Trigonal Ge2CdS2Te from first principles

This crystal was modelled from Pb2SnS2Te (P-3m1; itself made from PbS by substitution) by replacing Pb by Ge, then replacing Sn by Cd.

The geometry is from r2SCAN (VASP, 500 eV cutoff) under symmetry constraints. Single-point runs followed with the hybrid HSE06 (VASP). Values from PBEsol (VASP) follow a separate relaxation.

Computing times, on virtual CPUs of a shared AMD EPYC server
Method | k-points | One run
r2SCAN (VASP) | 11×11×4 | not given
r2SCAN (GPAW) | 11×11×4 | 2.9 min on 4 CPUs
PBEsol (VASP) | 11×11×4 | not given
TASK (VASP) | 11×11×4 | not given
r2SCANh (VASP) | 6×6×2 | not given
HSE06 (VASP) | 10×10×4 | not given
One run is the wall time to compute the 6-atom cell from scratch, at fixed geometry with those k-points, plus any analysis of its bands, orbitals and charges, which differs between methods. HSE06 (VASP) takes its exact exchange from every second k-point along each axis.

A machine-learned potential finds that this structure, once disturbed, distorts and gains at least 42 meV per atom. Spin-orbit coupling is left out of the properties listed below, though the crystal holds Te. The formation energy's elemental references include the S8 molecule.

The crystal is trigonal (P-3m1). Its primitive cell in extended XYZ format, in Å:
6
Lattice="3.9955 0 0 -1.9978 3.4602 0 0 0 9.6382" pbc="T T T"
S 1.998 1.153 1.522
S 0 2.307 8.116
Cd 0 0 0
Te 0 0 4.819
Ge 1.998 1.153 6.624
Ge 0 2.307 3.014

Property | Method and value
Band gap (eV) | r2SCAN gives 0.58, HSE06 gives 0.90, PBEsol gives 0.45
Formation energy (eV/atom) | r2SCAN gives −0.243, PBEsol gives −0.264
Volume per atom (Å³) | r2SCAN gives 22.21, PBEsol gives 21.49
Harmonic-mean electron mass (m_e) | r2SCAN gives 0.171, PBEsol gives 0.165
Harmonic-mean hole mass (m_e) | r2SCAN gives 0.58, PBEsol gives 0.43

In r2SCAN the gap is indirect; the valence edge is mainly Ge s, S p and Te p; the conduction edge is mainly Ge p and Cd s. TASK in the program VASP disagrees on the harmonic-mean hole mass, giving 0.88 m_e.

At 0 K, the machine-learned potential MACE-MPA-0 finds it unstable, with imaginary vibration at the zone centre (down to 49i cm⁻¹).